Relaxed structures: IrPt

In IrPt, one Pt atom in 16 was replaced by Co, Cu or Au. All runs used one cell of 32 atoms, in which the atoms and the lattice relaxed.

IrPt (Pmmn), relaxed in PBEsol (VASP):
{"group": "Pmmn", "origin": 2, "cell": {"a": 2.747, "b": 3.857, "c": 5.489}, "sites": [["Ir", "2a", 0.25, 0.25, 0.3839], ["Pt", "2a", 0.25, 0.25, 0.8717]]}

IrPt (Pmmn), relaxed in LAK (VASP):
{"group": "Pmmn", "origin": 2, "cell": {"a": 2.793, "b": 3.915, "c": 5.601}, "sites": [["Ir", "2a", 0.25, 0.25, 0.3872], ["Pt", "2a", 0.25, 0.25, 0.871]]}

Co substituting for Pt in IrPt (Pmmn), 1 in 16, spin-polarized, relaxed in PBEsol (VASP):
{"group": "Fmm2", "cell": {"a": 10.953, "b": 15.399, "c": 10.939}, "sites": [["Co", "4a", 0, 0, 0.433], ["Ir", "4a", 0, 0, 0.1961], ["Ir", "4a", 0, 0, 0.6902], ["Ir", "8b", 0.25, 0.25, 0.1918], ["Ir", "8c", 0, 0.2498, 0.6918], ["Ir", "8d", 0.2494, 0, 0.1919], ["Ir", "16e", 0.1232, 0.1236, 0.3099], ["Ir", "16e", 0.1255, 0.1246, 0.8077], ["Pt", "4a", 0, 0, 0.9357], ["Pt", "8b", 0.25, 0.25, 0.4365], ["Pt", "8c", 0, 0.2496, 0.9363], ["Pt", "8d", 0.2457, 0, 0.4356], ["Pt", "16e", 0.1231, 0.1229, 0.5621], ["Pt", "16e", 0.1254, 0.1244, 0.0645]]}

Cu substituting for Pt in IrPt (Pmmn), 1 in 16, relaxed in PBEsol (VASP):
{"group": "Fmm2", "cell": {"a": 10.963, "b": 15.404, "c": 10.949}, "sites": [["Cu", "4a", 0, 0, 0.4372], ["Ir", "4a", 0, 0, 0.1951], ["Ir", "4a", 0, 0, 0.6932], ["Ir", "8b", 0.25, 0.25, 0.192], ["Ir", "8c", 0, 0.2497, 0.6913], ["Ir", "8d", 0.2491, 0, 0.1919], ["Ir", "16e", 0.1239, 0.1244, 0.3088], ["Ir", "16e", 0.1256, 0.1249, 0.8077], ["Pt", "4a", 0, 0, 0.9363], ["Pt", "8b", 0.25, 0.25, 0.4365], ["Pt", "8c", 0, 0.2499, 0.936], ["Pt", "8d", 0.2463, 0, 0.4353], ["Pt", "16e", 0.1235, 0.1231, 0.5624], ["Pt", "16e", 0.1256, 0.1248, 0.0643]]}

Au substituting for Pt in IrPt (Pmmn), 1 in 16, relaxed in PBEsol (VASP):
{"group": "Fmm2", "cell": {"a": 11.004, "b": 15.441, "c": 10.997}, "sites": [["Au", "4a", 0, 0, 0.4379], ["Ir", "4a", 0, 0, 0.19], ["Ir", "4a", 0, 0, 0.6954], ["Ir", "8b", 0.25, 0.25, 0.1921], ["Ir", "8c", 0, 0.25, 0.1917], ["Ir", "8d", 0.2498, 0, 0.1921], ["Ir", "16e", 0.1251, 0.1252, 0.8081], ["Ir", "16e", 0.1258, 0.1257, 0.3068], ["Pt", "4a", 0, 0, 0.9366], ["Pt", "8b", 0.25, 0.25, 0.4358], ["Pt", "8c", 0, 0.2496, 0.4356], ["Pt", "8d", 0.2489, 0, 0.9356], ["Pt", "16e", 0.1251, 0.1254, 0.0639], ["Pt", "16e", 0.1256, 0.1255, 0.5648]]}

Au substituting for Pt in IrPt (Pmmn), 1 in 16, relaxed in LAK (VASP):
{"group": "Fmm2", "cell": {"a": 11.19, "b": 15.677, "c": 11.234}, "sites": [["Au", "4a", 0, 0, 0.5611], ["Ir", "4a", 0, 0, 0.3015], ["Ir", "4a", 0, 0, 0.8089], ["Ir", "8b", 0.25, 0.25, 0.3061], ["Ir", "8c", 0, 0.25, 0.3068], ["Ir", "8d", 0.2496, 0, 0.8061], ["Ir", "16e", 0.1253, 0.1252, 0.1936], ["Ir", "16e", 0.1258, 0.1258, 0.6953], ["Pt", "4a", 0, 0, 0.0634], ["Pt", "8b", 0.25, 0.25, 0.0648], ["Pt", "8c", 0, 0.2495, 0.5651], ["Pt", "8d", 0.2489, 0, 0.0649], ["Pt", "16e", 0.1251, 0.1255, 0.9359], ["Pt", "16e", 0.1258, 0.1258, 0.4345]]}
